Relaxed structures from a DFT study of B on O's site in Sc2O3 (Ia-3)

They can include metastable forms and reference structures, such as a clean host or a free molecule. Learned potentials proposed many of the starting structures, and made any amorphous part.

A periodic cell (BO47Sc32, charge -3), relaxed in HSE06:
80
Lattice="0 0 -9.8336 0 9.8336 0 9.8336 0 0" pbc="T T T"
Sc 7.376 2.095 -9.82
Sc 2.426 2.822 -9.815
Sc 9.811 4.923 -9.809
Sc 7.367 7.022 -9.824
O 3.552 1.294 -8.921
O 6.291 3.622 -8.868
O 1.372 6.223 -8.913
O 8.45 8.522 -8.917
O 3.994 8.419 -8.567
O 6.203 0.921 -8.47
O 8.89 1.39 -8.547
O 0.913 3.541 -8.541
O 5.856 6.284 -8.532
O 1.306 8.853 -8.473
O 3.629 3.973 -8.448
O 8.529 5.859 -8.41
Sc 4.935 2.44 -7.733
Sc 0.005 7.371 -7.714
Sc 2.115 4.955 -7.401
Sc 2.843 9.822 -7.404
Sc 7.717 9.807 -7.393
Sc 7.04 4.891 -7.339
Sc 0.027 2.424 -6.985
Sc 4.92 7.365 -7.022
O 1.323 0.92 -6.509
O 4.073 1.309 -6.274
O 3.651 5.856 -6.318
O 8.846 8.393 -6.256
O 6.201 8.86 -6.324
O 5.887 3.508 -6.196
O 8.576 3.961 -6.247
O 0.957 6.308 -6.2
O 8.34 1.259 -5.969
O 1.489 3.694 -5.987
O 6.323 6.19 -5.863
O 3.533 8.518 -5.865
Sc 2.47 2.146 -4.989
Sc 0.036 0.065 -4.932
Sc 7.458 2.771 -4.862
Sc 4.941 4.902 -4.907
Sc 2.448 7.015 -4.914
Sc 7.415 7.709 -4.925
Sc 4.926 9.822 -4.921
Sc 0.096 4.749 -4.821
O 6.337 1.278 -3.971
O 3.609 3.642 -4.008
O 8.478 6.208 -3.987
O 1.381 8.493 -3.998
B 0.832 1.641 -3.761
O 3.977 6.294 -3.626
O 5.858 8.42 -3.631
O 3.714 0.915 -3.545
O 8.757 3.651 -3.512
O 6.192 3.984 -3.512
O 1.311 5.834 -3.515
O 8.512 8.838 -3.531
Sc 4.92 2.441 -2.835
Sc 0.007 7.392 -2.839
Sc 2.043 0.13 -2.563
Sc 2.79 4.826 -2.488
Sc 7.059 9.83 -2.47
Sc 7.702 4.966 -2.446
Sc 4.885 7.383 -2.112
Sc 9.813 2.493 -2.025
O 6.168 5.878 -1.368
O 3.632 8.882 -1.392
O 8.482 0.914 -1.31
O 5.847 1.388 -1.298
O 3.975 3.506 -1.293
O 1.296 4.063 -1.29
O 8.869 6.336 -1.279
O 0.922 8.455 -1.307
O 8.364 3.69 -0.858
O 3.511 6.187 -0.945
O 6.309 8.536 -0.944
O 1.359 1.315 -0.84
Sc 2.439 7.74 -0.053
Sc 0.004 0.001 -0.007
Sc 4.902 4.912 -0.003
Sc 4.906 9.829 -0.041

A periodic cell (BO47Sc32, charge +5), relaxed in DD-RSH-CAM:
80
Lattice="0 0 -9.8336 0 9.8336 0 9.8336 0 0" pbc="T T T"
Sc 4.95 0.022 -9.805
Sc 9.77 0.014 -9.826
Sc 7.341 2.139 -9.807
Sc 4.902 4.962 -9.81
Sc 9.824 4.995 -9.791
Sc 7.361 7.061 -9.819
Sc 2.461 7.7 -9.761
O 3.493 1.315 -8.943
O 6.296 3.664 -8.889
O 8.44 8.575 -8.886
O 1.367 6.259 -8.845
O 6.199 0.975 -8.451
O 8.878 1.406 -8.535
O 0.91 3.569 -8.546
O 5.853 6.334 -8.53
O 3.596 4.004 -8.441
O 8.527 5.9 -8.429
O 3.94 8.48 -8.441
O 1.259 8.987 -8.419
Sc 4.937 2.525 -7.774
Sc 9.805 7.378 -7.71
Sc 2.823 0.037 -7.498
Sc 7.664 0.005 -7.435
Sc 2.09 4.948 -7.402
Sc 7.014 4.94 -7.384
Sc 9.687 2.619 -7.088
Sc 4.955 7.319 -7.074
O 4.028 1.411 -6.302
O 8.507 4.005 -6.277
O 3.61 5.922 -6.279
O 6.129 8.877 -6.309
O 5.843 3.553 -6.195
O 0.919 6.278 -6.179
O 8.779 8.411 -6.206
O 8.468 1.299 -5.879
O 1.358 3.547 -5.915
O 6.284 6.21 -5.859
O 1.536 0.613 -5.726
O 3.244 8.739 -5.625
Sc 2.715 2.323 -5.139
Sc 5.025 0.033 -4.958
Sc 9.548 9.703 -4.998
Sc 7.353 2.826 -4.915
Sc 9.81 4.926 -4.885
Sc 4.956 4.958 -4.908
Sc 2.443 6.897 -4.899
Sc 7.294 7.661 -4.878
B 2.348 9.578 -4.841
O 1.45 8.752 -4.033
O 3.114 0.624 -3.926
O 6.183 1.349 -3.947
O 3.61 3.573 -3.914
O 8.437 6.192 -3.941
O 8.979 3.427 -3.623
O 3.963 6.284 -3.606
O 5.833 8.491 -3.626
O 6.275 4.026 -3.522
O 1.275 5.927 -3.51
O 8.531 8.88 -3.501
Sc 5.066 2.663 -2.696
Sc 9.771 7.34 -2.734
Sc 6.992 0.021 -2.412
Sc 2.799 4.963 -2.395
Sc 7.708 4.981 -2.407
Sc 2.169 9.728 -2.205
Sc 4.929 7.373 -2.093
Sc 9.71 2.62 -1.94
O 8.515 0.997 -1.379
O 6.203 5.886 -1.371
O 5.836 1.411 -1.277
O 3.968 3.597 -1.269
O 1.269 4.046 -1.347
O 8.871 6.346 -1.271
O 0.961 8.431 -1.272
O 3.656 8.905 -1.314
O 1.36 1.353 -1.131
O 8.415 3.691 -0.896
O 3.525 6.252 -0.918
O 6.295 8.569 -0.937
Sc 2.454 2.866 -0.009

A periodic cell (BO47Sc32, charge +4, net moment 1 μB), relaxed in DD-RSH-CAM:
80
Lattice="0 0 -9.8336 0 9.8336 0 9.8336 0 0" pbc="T T T"
Sc 4.94 0.034 -9.812
Sc 9.775 0.028 -9.817
Sc 7.353 2.148 -9.813
Sc 2.445 2.865 -9.83
Sc 4.901 4.971 -9.811
Sc 9.819 4.981 -9.811
Sc 7.359 7.066 -9.822
Sc 2.448 7.725 -9.787
O 3.51 1.328 -8.925
O 6.293 3.672 -8.888
O 1.365 6.265 -8.857
O 8.435 8.575 -8.872
O 8.874 1.414 -8.525
O 0.906 3.581 -8.544
O 5.846 6.346 -8.524
O 3.944 8.483 -8.461
O 6.202 0.98 -8.445
O 3.596 4.013 -8.443
O 8.524 5.902 -8.435
O 1.266 8.981 -8.429
Sc 4.925 2.522 -7.754
Sc 9.808 7.392 -7.701
Sc 2.831 0.041 -7.495
Sc 7.683 0.013 -7.415
Sc 2.084 4.945 -7.406
Sc 7.005 4.953 -7.386
Sc 9.675 2.635 -7.089
Sc 4.94 7.336 -7.059
O 4.001 1.429 -6.272
O 8.502 4.024 -6.284
O 3.609 5.902 -6.285
O 6.143 8.883 -6.316
O 5.854 3.56 -6.196
O 0.917 6.267 -6.185
O 8.813 8.455 -6.182
O 8.476 1.329 -5.871
O 1.343 3.535 -5.918
O 6.277 6.221 -5.854
O 1.577 0.519 -5.772
O 3.294 8.675 -5.669
Sc 5.033 0.05 -4.965
Sc 2.606 2.267 -5.042
Sc 7.356 2.844 -4.908
Sc 4.945 4.945 -4.916
Sc 9.801 4.924 -4.881
Sc 2.44 6.873 -4.9
Sc 7.322 7.684 -4.886
B 2.39 9.501 -4.868
Sc 9.59 9.786 -4.919
O 1.485 8.677 -4.064
O 3.183 0.516 -3.95
O 8.442 6.209 -3.951
O 6.2 1.356 -3.944
O 3.601 3.552 -3.911
O 8.9 3.513 -3.61
O 3.962 6.27 -3.609
O 5.843 8.496 -3.632
O 6.248 4.038 -3.518
O 1.273 5.901 -3.511
O 8.53 8.871 -3.485
Sc 5.063 2.662 -2.699
Sc 9.777 7.343 -2.747
Sc 6.999 0.02 -2.41
Sc 2.799 4.947 -2.398
Sc 7.721 4.967 -2.416
Sc 2.103 9.796 -2.242
Sc 4.914 7.39 -2.103
Sc 9.757 2.562 -2.013
O 8.511 0.988 -1.368
O 1.276 4.027 -1.355
O 6.198 5.895 -1.369
O 5.84 1.418 -1.279
O 3.972 3.596 -1.265
O 8.873 6.345 -1.278
O 0.943 8.452 -1.292
O 3.626 8.942 -1.336
O 1.351 1.342 -0.991
O 8.432 3.674 -0.914
O 3.518 6.262 -0.928
O 6.282 8.573 -0.937

A periodic cell (BO47Sc32, charge +3), relaxed in DD-RSH-CAM:
80
Lattice="0 0 -9.8336 0 9.8336 0 9.8336 0 0" pbc="T T T"
Sc 4.903 0.014 -9.797
Sc 7.333 2.166 -9.788
Sc 0.026 4.942 -9.797
Sc 7.392 7.039 -9.83
Sc 2.486 7.715 -9.819
Sc 0.09 9.825 -9.749
O 3.531 1.308 -8.896
O 6.331 3.64 -8.901
O 1.395 6.234 -8.886
O 8.486 8.564 -8.896
O 8.896 1.403 -8.617
O 6.22 0.971 -8.458
O 0.969 3.546 -8.541
O 3.648 3.988 -8.462
O 5.884 6.309 -8.543
O 3.971 8.465 -8.543
O 8.558 5.873 -8.447
O 1.305 8.923 -8.412
Sc 4.946 2.5 -7.751
Sc 0.009 7.354 -7.725
Sc 2.839 0.007 -7.389
Sc 7.712 0.014 -7.403
Sc 2.141 4.945 -7.386
Sc 7.051 4.927 -7.378
Sc 4.919 7.376 -7.053
Sc 0.011 2.502 -7.037
O 4.044 1.4 -6.258
O 8.56 3.973 -6.294
O 3.653 5.878 -6.302
O 6.205 8.9 -6.312
O 1.353 1.001 -6.202
O 5.887 3.55 -6.219
O 0.971 6.324 -6.214
O 8.865 8.422 -6.191
O 8.488 1.275 -5.899
O 1.407 3.653 -5.874
O 6.331 6.229 -5.876
O 3.536 8.56 -5.88
Sc 2.666 2.231 -5.092
Sc 0.07 9.751 -5.104
Sc 7.327 7.689 -4.971
Sc 4.902 9.824 -4.959
Sc 7.395 2.795 -4.929
Sc 4.964 4.948 -4.923
Sc 0.024 4.952 -4.945
Sc 2.493 7.038 -4.93
O 6.222 1.297 -3.981
O 3.589 3.674 -3.997
O 1.381 8.562 -3.979
O 8.482 6.302 -3.948
O 3.448 1.031 -3.594
O 8.981 3.55 -3.637
O 4.004 6.322 -3.627
O 5.874 8.448 -3.643
O 6.266 3.974 -3.543
O 1.329 5.865 -3.538
O 8.611 9.099 -3.368
B 9.238 0.346 -2.785
Sc 4.91 2.518 -2.824
Sc 0.094 7.286 -2.77
Sc 7.742 4.946 -2.466
Sc 2.855 4.954 -2.461
Sc 2.154 9.776 -2.414
Sc 6.773 9.827 -2.444
Sc 0.038 2.642 -2.056
Sc 4.924 7.343 -2.097
O 8.622 0.818 -1.645
O 1.328 4.039 -1.377
O 6.243 5.869 -1.387
O 3.642 8.901 -1.391
O 5.878 1.409 -1.286
O 3.994 3.562 -1.309
O 8.919 6.285 -1.285
O 0.954 8.456 -1.27
O 1.389 1.34 -1.032
O 8.478 3.58 -0.954
O 3.557 6.232 -0.937
O 6.269 8.547 -0.927
Sc 2.488 2.831 -0.006
Sc 4.935 4.943 -0.002

A periodic cell (BO47Sc32, charge +2, net moment 1 μB), relaxed in DD-RSH-CAM:
80
Lattice="0 0 -9.8336 0 9.8336 0 9.8336 0 0" pbc="T T T"
Sc 4.892 0.014 -9.798
Sc 7.349 2.167 -9.802
Sc 0.019 4.924 -9.814
Sc 2.482 7.725 -9.831
Sc 0.089 9.825 -9.748
O 3.53 1.312 -8.894
O 6.335 3.639 -8.908
O 1.388 6.237 -8.891
O 8.479 8.561 -8.888
O 8.898 1.405 -8.609
O 6.22 0.971 -8.456
O 0.968 3.547 -8.546
O 3.65 3.994 -8.464
O 8.553 5.876 -8.452
O 5.88 6.31 -8.547
O 3.973 8.467 -8.542
O 1.308 8.919 -8.42
Sc 4.937 2.493 -7.737
Sc 0.01 7.361 -7.724
Sc 2.842 0.02 -7.373
Sc 7.717 0.017 -7.395
Sc 7.047 4.931 -7.384
Sc 2.141 4.95 -7.393
Sc 4.923 7.385 -7.051
Sc 0.019 2.504 -7.04
O 1.339 0.996 -6.25
O 8.564 3.985 -6.31
O 3.654 5.884 -6.308
O 6.219 8.896 -6.318
O 4.029 1.395 -6.247
O 5.89 3.556 -6.224
O 0.969 6.33 -6.216
O 8.885 8.451 -6.171
O 8.486 1.293 -5.894
O 1.415 3.666 -5.897
O 6.337 6.233 -5.875
O 3.541 8.559 -5.875
Sc 0.074 9.815 -5.058
Sc 4.902 0.018 -4.959
Sc 2.593 2.236 -5.005
Sc 7.337 7.697 -4.966
Sc 7.4 2.811 -4.929
Sc 0.032 4.937 -4.945
Sc 4.96 4.948 -4.928
Sc 2.492 7.041 -4.934
O 6.27 1.301 -3.982
O 3.609 3.67 -4.001
O 8.49 6.299 -3.956
O 1.38 8.573 -3.988
O 8.933 3.566 -3.652
O 3.586 0.978 -3.573
O 3.996 6.319 -3.629
O 5.871 8.441 -3.643
O 6.257 3.986 -3.55
O 1.328 5.867 -3.54
O 8.578 9.051 -3.326
Sc 4.924 2.508 -2.83
Sc 0.093 7.288 -2.77
B 9.217 0.287 -2.727
Sc 2.133 0.006 -2.451
Sc 2.846 4.923 -2.473
Sc 7.747 4.931 -2.467
Sc 6.755 9.818 -2.441
Sc 0.107 2.598 -2.149
Sc 4.906 7.347 -2.097
O 8.591 0.781 -1.604
O 1.333 4.044 -1.362
O 6.237 5.868 -1.389
O 3.623 8.911 -1.393
O 5.876 1.409 -1.283
O 3.999 3.554 -1.31
O 8.916 6.283 -1.289
O 0.95 8.46 -1.275
O 1.38 1.337 -0.995
O 8.495 3.568 -0.981
O 3.55 6.226 -0.944
O 6.253 8.541 -0.921
Sc 2.486 2.838 -0.006
Sc 4.934 4.939 -0.007
Sc 7.389 7.036 -0.001

A periodic cell (BO47Sc32, charge +1), relaxed in DD-RSH-CAM:
80
Lattice="0 0 -9.8336 0 9.8336 0 9.8336 0 0" pbc="T T T"
Sc 7.393 2.081 -9.832
Sc 2.509 2.806 -9.791
Sc 0 4.924 -9.784
Sc 0.018 9.818 -9.826
O 8.502 8.498 -8.954
O 3.544 1.279 -8.887
O 6.33 3.598 -8.895
O 1.417 6.22 -8.9
O 8.927 1.372 -8.592
O 6.201 0.916 -8.502
O 3.666 3.978 -8.456
O 5.874 6.279 -8.547
O 3.984 8.432 -8.543
O 1.004 3.555 -8.366
O 8.56 5.856 -8.43
O 1.311 8.879 -8.448
Sc 4.969 2.44 -7.728
Sc 0 7.391 -7.73
Sc 2.18 5.019 -7.493
Sc 7.651 9.732 -7.476
Sc 7.03 4.896 -7.364
Sc 2.816 9.816 -7.369
Sc 4.922 7.343 -7.032
Sc 9.748 2.385 -6.927
O 1.313 0.922 -6.265
O 8.535 3.998 -6.263
O 3.637 5.834 -6.284
O 6.183 8.833 -6.319
O 4.02 1.357 -6.22
O 5.879 3.512 -6.214
O 0.991 6.242 -6.231
O 8.871 8.395 -6.233
O 8.165 1.159 -6.109
O 6.316 6.19 -5.86
O 3.539 8.52 -5.859
O 1.073 3.371 -5.28
Sc 9.714 0.087 -4.977
Sc 2.607 2.073 -4.899
Sc 7.461 2.699 -4.942
Sc 4.983 4.894 -4.91
Sc 9.779 5.077 -4.94
Sc 2.488 7.04 -4.895
Sc 7.362 7.719 -4.928
Sc 4.952 9.797 -4.93
B 0.168 2.54 -4.384
O 6.307 1.259 -3.962
O 3.608 3.61 -3.998
O 1.373 8.647 -3.961
O 8.432 6.214 -3.935
O 9.106 3.495 -3.606
O 3.983 6.28 -3.616
O 5.864 8.432 -3.626
O 8.53 8.901 -3.557
O 3.603 0.927 -3.533
O 6.31 3.929 -3.524
O 1.293 5.927 -3.525
Sc 4.975 2.454 -2.803
Sc 0.009 7.428 -2.794
Sc 2.812 4.899 -2.46
Sc 7.04 9.82 -2.455
Sc 7.744 4.923 -2.423
Sc 2.183 9.763 -2.414
Sc 4.946 7.346 -2.112
Sc 0.052 2.478 -1.934
O 8.57 0.935 -1.388
O 6.245 5.837 -1.396
O 3.65 8.86 -1.394
O 5.876 1.365 -1.3
O 3.99 3.519 -1.298
O 1.324 3.995 -1.267
O 8.922 6.292 -1.275
O 0.986 8.436 -1.283
O 1.435 1.282 -1.002
O 8.469 3.631 -0.93
O 3.562 6.189 -0.943
O 6.314 8.516 -0.942
Sc 4.957 4.895 -0.015
Sc 7.394 7.002 -0.004
Sc 2.496 7.715 -0.002
Sc 4.931 9.819 -0.009

A periodic cell (BO47Sc32, net moment 1 μB), relaxed in DD-RSH-CAM:
80
Lattice="0 0 -9.8336 0 9.8336 0 9.8336 0 0" pbc="T T T"
Sc 7.356 2.087 -9.796
Sc 2.473 2.822 -9.822
Sc 0.001 4.931 -9.802
Sc 2.462 7.717 -9.829
Sc 9.823 9.789 -9.796
O 3.525 1.294 -8.895
O 6.308 3.613 -8.872
O 1.359 6.244 -8.923
O 8.458 8.512 -8.895
O 0.934 3.522 -8.583
O 6.189 0.928 -8.459
O 8.904 1.369 -8.534
O 3.657 3.98 -8.495
O 5.875 6.291 -8.549
O 3.975 8.446 -8.543
O 8.544 5.86 -8.429
O 1.296 8.882 -8.436
Sc 4.905 2.453 -7.726
Sc 0.002 7.366 -7.697
Sc 2.193 4.995 -7.463
Sc 2.81 0.003 -7.36
Sc 7.045 4.912 -7.367
Sc 7.686 9.799 -7.396
Sc 0.035 2.452 -6.964
Sc 4.933 7.38 -7.034
O 1.299 0.899 -6.27
O 8.564 3.96 -6.264
O 3.662 5.897 -6.306
O 6.192 8.873 -6.286
O 3.989 1.377 -6.228
O 5.861 3.526 -6.213
O 0.979 6.315 -6.209
O 8.863 8.433 -6.204
O 1.631 3.719 -6.111
O 8.315 1.232 -5.952
O 6.317 6.198 -5.868
O 3.528 8.544 -5.862
Sc 9.751 0.018 -4.95
Sc 2.398 2.238 -4.961
Sc 7.329 2.753 -4.971
Sc 4.879 0 -4.919
Sc 0.151 4.787 -4.949
Sc 4.931 4.933 -4.916
Sc 2.462 7.049 -4.924
Sc 7.373 7.685 -4.904
B 0.178 2.433 -4.101
O 6.255 1.281 -3.972
O 3.575 3.655 -3.981
O 8.481 6.136 -3.97
O 1.361 8.622 -3.966
O 8.961 3.316 -3.575
O 3.979 6.307 -3.623
O 5.847 8.446 -3.616
O 3.515 0.982 -3.546
O 6.264 3.949 -3.549
O 1.318 5.875 -3.543
O 8.514 8.851 -3.531
Sc 4.897 2.455 -2.819
Sc 9.827 7.355 -2.825
Sc 2.804 4.905 -2.46
Sc 7.018 9.826 -2.455
Sc 7.726 4.917 -2.447
Sc 2.143 9.778 -2.413
Sc 4.926 7.361 -2.111
Sc 9.82 2.44 -1.837
O 6.23 5.849 -1.411
O 3.625 8.879 -1.394
O 8.51 0.9 -1.31
O 5.843 1.374 -1.297
O 3.983 3.535 -1.308
O 1.301 4.009 -1.33
O 8.885 6.302 -1.296
O 0.954 8.422 -1.286
O 1.406 1.262 -0.969
O 8.405 3.646 -0.904
O 3.552 6.206 -0.936
O 6.295 8.529 -0.937
Sc 4.946 4.905 -0.018
Sc 7.383 7.018 -0.002
Sc 4.912 9.83 0

A periodic cell (BO47Sc32, charge -1), relaxed in DD-RSH-CAM:
80
Lattice="0 0 -9.8336 0 9.8336 0 9.8336 0 0" pbc="T T T"
Sc 7.378 2.078 -9.803
Sc 2.479 2.82 -9.814
Sc 0.011 4.92 -9.793
Sc 2.464 7.711 -9.827
Sc 9.828 9.794 -9.806
O 3.526 1.286 -8.894
O 6.317 3.603 -8.875
O 1.375 6.235 -8.91
O 8.477 8.492 -8.924
O 8.92 1.359 -8.562
O 0.945 3.515 -8.569
O 6.188 0.915 -8.481
O 3.666 3.973 -8.484
O 5.878 6.281 -8.545
O 3.979 8.437 -8.543
O 8.551 5.852 -8.425
O 1.301 8.881 -8.436
Sc 4.932 2.446 -7.71
Sc 0.008 7.359 -7.687
Sc 2.189 4.978 -7.44
Sc 7.666 9.753 -7.434
Sc 2.811 0.001 -7.349
Sc 7.055 4.886 -7.346
Sc 0.018 2.438 -6.952
Sc 4.929 7.36 -7.029
O 1.298 0.899 -6.26
O 8.584 3.968 -6.271
O 3.672 5.878 -6.299
O 6.176 8.85 -6.299
O 4.002 1.361 -6.234
O 5.892 3.511 -6.207
O 0.997 6.312 -6.204
O 8.841 8.411 -6.219
O 8.239 1.189 -6.068
O 1.628 3.703 -6.091
O 6.325 6.187 -5.866
O 3.528 8.535 -5.858
Sc 4.891 0 -4.925
Sc 9.692 0.099 -4.943
Sc 2.382 2.248 -4.931
Sc 7.489 2.698 -4.907
Sc 0.173 4.736 -4.901
Sc 4.97 4.899 -4.913
Sc 2.464 7.042 -4.919
Sc 7.384 7.679 -4.909
B 0.098 2.399 -4.121
O 6.273 1.264 -3.968
O 3.599 3.645 -3.986
O 8.479 6.159 -3.964
O 1.359 8.629 -3.96
O 3.993 6.293 -3.619
O 5.846 8.44 -3.617
O 3.53 0.968 -3.544
O 8.953 3.458 -3.53
O 6.268 3.939 -3.529
O 1.333 5.882 -3.53
O 8.507 8.844 -3.535
Sc 4.921 2.451 -2.83
Sc 9.83 7.363 -2.838
Sc 2.813 4.885 -2.466
Sc 7.748 4.91 -2.459
Sc 7.033 9.825 -2.459
Sc 2.15 9.771 -2.422
Sc 4.934 7.349 -2.111
Sc 0.008 2.457 -1.879
O 6.234 5.843 -1.399
O 3.629 8.87 -1.395
O 8.515 0.896 -1.309
O 5.848 1.367 -1.301
O 3.994 3.522 -1.305
O 1.322 4.021 -1.303
O 8.901 6.295 -1.293
O 0.964 8.42 -1.286
O 1.413 1.265 -0.985
O 8.423 3.64 -0.889
O 3.558 6.198 -0.932
O 6.299 8.519 -0.933
Sc 4.953 4.896 -0.012
Sc 7.393 6.997 -0.005
Sc 4.913 9.827 -0.006

A periodic cell (BO47Sc32, charge -2, net moment 1 μB), relaxed in DD-RSH-CAM:
80
Lattice="0 0 -9.8336 0 9.8336 0 9.8336 0 0" pbc="T T T"
Sc 7.378 2.077 -9.801
Sc 2.471 2.816 -9.818
Sc 0.007 4.921 -9.793
Sc 0.002 9.798 -9.814
O 3.53 1.283 -8.901
O 6.311 3.603 -8.874
O 1.378 6.231 -8.912
O 8.482 8.495 -8.928
O 8.919 1.359 -8.569
O 0.942 3.518 -8.572
O 6.191 0.912 -8.48
O 3.66 3.968 -8.483
O 5.875 6.282 -8.543
O 3.984 8.434 -8.546
O 8.548 5.857 -8.425
O 1.307 8.874 -8.448
Sc 4.93 2.44 -7.704
Sc 0.011 7.366 -7.683
Sc 2.179 4.964 -7.431
Sc 7.685 9.757 -7.424
Sc 2.811 0.005 -7.35
Sc 7.052 4.883 -7.338
Sc 0.017 2.442 -6.957
Sc 4.93 7.359 -7.023
O 1.293 0.916 -6.328
O 8.577 3.979 -6.283
O 3.674 5.869 -6.306
O 6.182 8.852 -6.304
O 4.016 1.341 -6.241
O 5.884 3.513 -6.211
O 1.002 6.306 -6.211
O 8.845 8.404 -6.226
O 8.25 1.206 -6.076
O 1.607 3.69 -6.086
O 6.325 6.189 -5.862
O 3.53 8.528 -5.857
Sc 4.897 0.005 -4.927
Sc 9.729 0.168 -4.877
Sc 2.32 2.191 -4.88
Sc 7.521 2.689 -4.887
Sc 0.183 4.72 -4.894
Sc 4.964 4.883 -4.913
Sc 2.459 7.031 -4.916
Sc 7.405 7.692 -4.914
B 0.052 2.435 -4.085
O 6.277 1.265 -3.971
O 3.604 3.635 -3.979
O 8.474 6.183 -3.962
O 1.374 8.554 -3.958
O 3.994 6.287 -3.621
O 5.854 8.441 -3.618
O 3.578 0.957 -3.531
O 8.917 3.542 -3.529
O 6.257 3.945 -3.523
O 1.333 5.867 -3.527
O 8.52 8.845 -3.52
Sc 4.923 2.448 -2.837
Sc 0.002 7.357 -2.845
Sc 7.048 0.002 -2.469
Sc 2.806 4.862 -2.482
Sc 7.742 4.923 -2.466
Sc 2.133 9.775 -2.47
Sc 4.931 7.353 -2.115
Sc -0.001 2.463 -1.889
O 6.226 5.849 -1.391
O 3.636 8.864 -1.399
O 8.515 0.897 -1.301
O 5.854 1.369 -1.3
O 3.991 3.515 -1.3
O 1.32 4.026 -1.294
O 8.898 6.296 -1.288
O 0.962 8.422 -1.291
O 1.413 1.268 -0.987
O 8.409 3.646 -0.883
O 3.554 6.193 -0.936
O 6.305 8.521 -0.935
Sc 4.945 4.895 -0.012
Sc 7.392 7 -0.003
Sc 2.465 7.712 -0.003
Sc 4.915 9.823 -0.014

A periodic cell (BO47Sc32, charge -3), relaxed in DD-RSH-CAM:
80
Lattice="0 0 -9.8336 0 9.8336 0 9.8336 0 0" pbc="T T T"
Sc 7.375 2.096 -9.817
Sc 2.426 2.82 -9.814
Sc 9.812 4.926 -9.806
Sc 7.366 7.023 -9.823
O 3.561 1.296 -8.919
O 6.284 3.619 -8.866
O 1.367 6.226 -8.908
O 8.455 8.518 -8.915
O 3.993 8.425 -8.563
O 6.204 0.924 -8.476
O 8.886 1.382 -8.545
O 0.917 3.547 -8.539
O 3.626 3.971 -8.453
O 5.858 6.279 -8.529
O 1.308 8.85 -8.48
O 8.527 5.861 -8.414
Sc 4.936 2.44 -7.731
Sc 0.005 7.37 -7.713
Sc 2.116 4.954 -7.401
Sc 2.841 9.821 -7.408
Sc 7.714 9.806 -7.396
Sc 7.042 4.889 -7.339
Sc 0.028 2.423 -6.989
Sc 4.92 7.364 -7.022
O 1.327 0.925 -6.519
O 4.069 1.304 -6.278
O 3.651 5.857 -6.312
O 8.841 8.395 -6.26
O 6.203 8.857 -6.319
O 5.89 3.513 -6.198
O 8.574 3.955 -6.241
O 0.963 6.306 -6.204
O 8.342 1.255 -5.98
O 1.486 3.696 -5.995
O 6.317 6.191 -5.866
O 3.538 8.516 -5.869
Sc 2.472 2.155 -4.995
Sc 0.036 0.061 -4.94
Sc 7.468 2.764 -4.856
Sc 4.945 4.901 -4.904
Sc 2.45 7.014 -4.914
Sc 7.413 7.706 -4.925
Sc 4.927 9.822 -4.922
Sc 0.093 4.75 -4.821
O 6.333 1.28 -3.968
O 3.619 3.64 -4.007
O 8.479 6.214 -3.981
O 1.375 8.485 -3.997
B 0.824 1.65 -3.765
O 3.718 0.918 -3.552
O 3.976 6.288 -3.623
O 5.86 8.427 -3.628
O 8.753 3.667 -3.505
O 6.196 3.98 -3.517
O 1.313 5.835 -3.523
O 8.508 8.83 -3.539
Sc 4.92 2.441 -2.835
Sc 0.006 7.391 -2.838
Sc 2.045 0.129 -2.566
Sc 2.784 4.823 -2.49
Sc 7.065 9.832 -2.472
Sc 7.697 4.968 -2.444
Sc 4.885 7.383 -2.113
Sc 9.807 2.499 -2.016
O 6.169 5.882 -1.36
O 3.632 8.879 -1.384
O 8.476 0.918 -1.297
O 5.849 1.382 -1.301
O 3.972 3.512 -1.296
O 1.297 4.063 -1.277
O 8.866 6.331 -1.279
O 0.926 8.459 -1.309
O 8.369 3.688 -0.855
O 3.516 6.19 -0.948
O 6.306 8.533 -0.948
O 1.352 1.317 -0.832
Sc 2.44 7.739 -0.052
Sc 0.002 0.001 -0.007
Sc 4.899 4.913 -0.003
Sc 4.909 9.827 -0.042
